Monoclinic Ba2Ag2Te2Se from first principles

This crystal was modelled from Ba2Ag2S2Se (C2/m) by replacing S by Te.

r2SCAN: meta-GGA DFT (VASP), gave the structure
HSE06: hybrid DFT (VASP), at the r2SCAN geometry
PBEsol: plane-wave DFT (VASP), relaxed for itself

Computing times, on virtual CPUs of a shared AMD EPYC server
Method | k-points | One run
r2SCAN (VASP) | 6×6×5 | not given
r2SCAN (GPAW) | 6×6×5 | 16 min on 8 CPUs
PBEsol (VASP) | 6×6×5 | not given
r2SCAN+D3(BJ) (VASP) | 6×6×5 | not given
OFR2 (VASP) | 6×6×5 | not given
M08-SO (VASP) | 4×4×3 | not given
HSE06 (VASP) | 4×4×3 | not given
One run is the wall time to compute the 7-atom cell from scratch, at fixed geometry with those k-points, plus any analysis of its bands, orbitals and charges, which differs between methods.

Spin-orbit coupling is left out of the properties listed below, though the crystal holds Te.

data_Ba2Ag2Te2Se
_symmetry_space_group_name_H-M 'C2/m'
_symmetry_Int_Tables_number 12
_cell_length_a 15.174
_cell_length_b 4.775
_cell_length_c 7.052
_cell_angle_alpha 90
_cell_angle_beta 110.91
_cell_angle_gamma 90
loop_
_atom_site_label
_atom_site_fract_x
_atom_site_fract_y
_atom_site_fract_z
Te1 0.3387 0 0.3245
Se1 0 0 0
Ag1 0.0757 0 0.7086
Ba1 0.6542 0 0.1753

At 0 K, PBEsol finds it unstable against strain.

Property | Method and value
Band gap (eV) | r2SCAN gives 1.55, HSE06 gives 1.98, PBEsol gives 1.07
Formation energy (eV/atom) | r2SCAN gives −1.284, PBEsol gives −1.066
Volume per atom (Å³) | r2SCAN gives 34.09, PBEsol gives 32.40
Harmonic-mean electron mass (m_e) | PBEsol gives 0.459
Harmonic-mean hole mass (m_e) | r2SCAN gives 0.41, PBEsol gives 0.34
Highest TO phonon at Γ (cm⁻¹) | PBEsol gives 171

In r2SCAN the gap is nearly direct; the valence edge is mainly Te p and Ag d; the conduction edge is mainly Ag p and Ba d. M08-SO typically makes a semiconductor's gap 1.7 eV too wide. The hybrid M08-SO in the program VASP disagrees on the band gap, giving 3.39 eV. Local-orbital vdW-DF-cx in the program SIESTA disagrees on the harmonic-mean electron mass, giving 0.171 m_e.